Relaxed structures: Pd3Co3Si2Ge

Shear strain was applied to Pd3Co3Si2Ge between [001] and [010]. The strain is the decrease of the right angle between them, in hundredths of a radian. Indices refer to the conventional cell of the ordered crystal (Pm). Only the atoms relaxed in the strained cells.

Pd3Co3Si2Ge (Pm), +2.25% shear strain between [001] and [010], spin-polarized, relaxed in PBEsol (VASP):
9
Lattice="-2.6819 -0.0301 -5.3234 -0.0405 -3.5974 0 -3.3075 -0.0372 5.3223" pbc="T T T"
Ge -2.674 -1.829 -5.244
Co -2.022 -0.031 -3.941
Pd -1.189 -1.82 -2.16
Si -2.851 -3.613 -1.804
Pd -5.086 -0.069 -1.384
Co -1.623 -3.606 0.02
Co -3.501 -1.83 0.131
Si -3.181 -3.629 1.633
Pd -1.408 -1.824 2.099

Pd3Co3Si2Ge (Pm), +4.5% shear strain between [001] and [010], spin-polarized, relaxed in PBEsol (VASP):
9
Lattice="-2.6819 -0.0603 -5.3234 -0.081 -3.5974 0 -3.3075 -0.0744 5.3223" pbc="T T T"
Ge -2.687 -1.859 -5.241
Co -2.02 -0.062 -3.939
Pd -1.219 -1.841 -2.151
Si -2.893 -3.628 -1.801
Pd -5.088 -0.137 -1.385
Co -1.661 -3.616 0.022
Co -3.512 -1.86 0.119
Si -3.222 -3.658 1.631
Pd -1.435 -1.85 2.094

Pd3Co3Si2Ge (Pm), +6.75% shear strain between [001] and [010], spin-polarized, relaxed in PBEsol (VASP):
9
Lattice="-2.6819 -0.0904 -5.3234 -0.1215 -3.5974 0 -3.3075 -0.1115 5.3223" pbc="T T T"
Co -2.015 -0.097 -3.933
Pd -1.26 -1.867 -2.131
Si -2.94 -3.646 -1.794
Pd -5.095 -0.207 -1.388
Co -1.696 -3.629 0.026
Ge -6 -2.004 0.088
Co -3.509 -1.88 0.089
Si -3.265 -3.678 1.627
Pd -1.467 -1.877 2.087
